Hexagonal Cs2MnSn3O9 from first principles

The starting structure is that of Cs2TiGe3O9 (P63/m), with Ti replaced by Mn, and Ge replaced by Sn.

VASP relaxed the atoms and the lattice in PBE+U, with PBE PAW potentials (O, Mn_pv, Sn_d, Cs_sv), a 520 eV cutoff, Gaussian smearing of 0.05 eV, U = 3.9 eV on Mn d and 4×4×2 k-points along the computed cell's own vectors. r2SCAN was run once at that geometry, with no U, from the same starting spins. The spins are collinear and spin–orbit coupling is left out, so no moment has an orbital part. An atom's moment is the part within a sphere round it, so the atoms' moments needn't add up to the cell's. In a test, such moments on V to Ni lay typically 0.2 to 0.4 μB from measured ordered moments. In a test, a search of spin orders like the one below ended with antiparallel spins for three in four known antiferromagnets, and with parallel ones for seven in eight ferromagnets.

Computing times, on virtual CPUs of a shared server
Method | k-points | Work | Runs | Total CPU time
PBE+U (VASP) | 4×4×2 | 1 cell of 30 atoms, relaxed | 5 | 2.3 h
r2SCAN (VASP) | 4×4×2 | 1 cell of 30 atoms, fixed geometry | 1 | 66 min
A total includes any relaxation, mostly from another method's geometry, and further runs for band edges, spin states, other properties or references, whose cells and meshes can differ.

The atoms moved far, or the cell changed much in shape, as it relaxed. So its bonds may not be those of the starting structure. The PBE+U formation energy is against the pure elements, each relaxed by the same method but with no U on Mn. It includes the fitted corrections of Wang et al. (2021) that the Materials Project uses: −0.687 eV for each O and −1.668 eV for each Mn. In a test on known compounds, such values lay typically 0.05 eV per atom from measured enthalpies, and over 0.18 in one case of ten. It doesn't show whether the crystal is stable against other compounds.

The crystal is hexagonal (P63/mmc). Its 30-atom cell in extended XYZ format, in Å:
30
Lattice="7.2789 0 0 -3.6395 6.3037 0 0 0 10.3474" pbc="T T T"
O 1.275 0.736 9.102
O 0 1.472 3.928
O -2.364 5.568 3.928
O 6.004 0.736 9.102
O 3.639 4.831 9.102
O 2.364 5.568 3.928
O 2.364 5.568 1.246
O 3.639 4.831 6.419
O 6.004 0.736 6.419
O -2.364 5.568 1.246
O 0 1.472 1.246
O 1.275 0.736 6.419
O -1.496 3.339 7.761
O 3.639 0.374 2.587
O 2.144 2.965 2.587
O 1.496 3.339 7.761
O 0 5.929 7.761
O 5.135 2.965 2.587
Mn 0 0 0
Mn 0 0 5.174
Sn 3.639 4.374 2.587
Sn 5.608 0.965 2.587
Sn 1.671 0.965 2.587
Sn -1.969 5.339 7.761
Sn 1.969 5.339 7.761
Sn 0 1.929 7.761
Cs 3.639 2.101 9.827
Cs 0 4.202 4.653
Cs 0 4.202 0.52
Cs 3.639 2.101 5.694

Spin moments in μB, in the same order of atoms:
PBE+U: −0.06 0.06 0.06 −0.06 −0.06 0.06 −0.06 0.06 0.06 −0.06 −0.06 0.06 0.00 0.00 0.00 0.00 0.00 0.00 3.15 −3.15 0.00 0.00 0.00 0.00 0.00 0.00 0.00 0.00 0.00 0.00
r2SCAN: −0.04 0.04 0.04 −0.04 −0.04 0.04 −0.04 0.04 0.04 −0.04 −0.04 0.04 0.00 0.00 0.00 0.00 0.00 0.00 2.94 −2.94 0.00 0.00 0.00 0.00 0.00 0.00 0.00 0.00 0.00 0.00

Net spin moment of the 30-atom cell: PBE+U gives 0.00 μB, r2SCAN gives 0.00 μB
Formation energy: PBE+U gives −1.898 eV/atom
Volume: PBE+U gives 15.83 Å³ per atom

In PBE+U the state given has antiparallel spins that cancel, and a gap at the computed k-points. Its spins started with sizes of 5 μB on Mn. The crystal was first relaxed from a start with parallel spins, and one other pattern of signs was then tried at that geometry. That lay 21 meV per atom of Mn below the first state, so it was relaxed in its turn and is the one given. The first had parallel spins, with a net moment of 6.00 μB for this cell. An order that wasn't tried may lie lower. The relaxation kept the symmetry of the atoms and their starting spins. Any distortions of under 0.02 Å were then averaged out. The crystal started in the space group P63/m and ended in P63/mmc. That change may belong to this one state at 0 K, and need not be seen in a sample.